Cubic LiSr4Nb3O12 from first principles

LiSr4Nb3O12 was derived from LiSr4Ta3O12 (Im-3m) by replacing Ta by Nb.

The geometry is from HSE06 (VASP, 520 eV cutoff) under symmetry constraints. Single-point runs followed with SCAN (VASP). Values from r2SCAN (VASP) and the machine-learned potential MACE-MPA-0 follow a separate relaxation.

Computing times, on virtual CPUs of a shared Intel Xeon server
Method | k-points | One run
HSE06 (VASP) | 3×3×3 | 15 min on 16 CPUs
r2SCAN (VASP) | 4×4×4 | 6.6 min on 1 CPU
SCAN (VASP) | 4×4×4 | 4.8 min on 2 CPUs
mBEEF (VASP) | 4×4×4 | 3.5 min on 2 CPUs
DD-r2SCANH (VASP) | 2×2×2 | 5.7 min on 8 CPUs
HSE06+BSE (VASP) | 4×4×4 | 28 min on 16 CPUs
MACE-MPA-0 | n/a | under 1 s on 1 CPU
One run is the wall time to compute the 20-atom cell from scratch, at fixed geometry with those k-points, plus any analysis of its bands, orbitals and charges, which differs between methods. One run of DD-r2SCANH (VASP) leaves out the run for its permittivity. Semilocal runs correct the energies, forces and stresses of HSE06 (VASP) for a coarse k-mesh, and a single run's time leaves them out. The time of a method with +BSE in its name includes its semilocal bands and screening, but not the run whose gap it borrows.

A machine-learned potential finds that this structure, once disturbed, distorts and gains at least 35 meV per atom. The HSE06 k-mesh is coarse, which can put its gap about 0.05 eV off.

{"space_group": "Im-3m (No. 229)", "abc_angstrom": [8.03, 8.03, 8.03], "angles": [90, 90, 90], "sites": [["Li", "2a", 0, 0, 0], ["O", "12d", 0, 0.25, 0.5], ["O", "12e", 0, 0, 0.2645], ["Sr", "8c", 0.25, 0.25, 0.25], ["Nb", "6b", 0, 0, 0.5]]}

Li has 6 O at 2.12 Å; Nb has 6 O at 1.89 to 2.01 Å.

Band gap (eV): HSE06 gives 4.00, r2SCAN gives 2.82, SCAN gives 2.78
Formation energy (eV/atom): HSE06 gives −2.962, r2SCAN gives −3.139, MACE-MPA-0 gives −2.899
Volume per atom (Å³): HSE06 gives 12.94, r2SCAN gives 13.03, MACE-MPA-0 gives 13.53
Bulk modulus (GPa): MACE-MPA-0 gives 118
Harmonic-mean electron mass (m_e): r2SCAN gives 0.794

In HSE06 the gap is indirect; the conduction edge is mainly Nb d. Excitons were added by the Bethe-Salpeter equation (HSE06+BSE, in VASP), on r2SCAN bands moved rigidly to the gap of HSE06. In tests, such excitons' binding energies lay 10 to 90% above those of published calculations. The ions are held still. In a polar crystal their screening weakens the real binding, at times severalfold if it is well under 1 eV. The equation's k-mesh and limited bands can put its refractive index 5% off, or 10% near the absorption edge. HSE06's gap is often 1 to 3 eV too narrow in a wide-gap crystal, and about 1 eV in a thin film, which puts the excitons too low by as much, and an index up to 15% too high. In HSE06+BSE, the lowest direct exciton's binding energy is 0.97 eV, the lowest bright exciton's energy is 3.44 eV and the mean refractive index at 589 nm is 2.21. The binding energy counts from the smallest direct gap, and that exciton is dark or weak.

At 0 K, MACE-MPA-0 finds it unstable, with imaginary vibration at the zone centre (down to 147i cm⁻¹).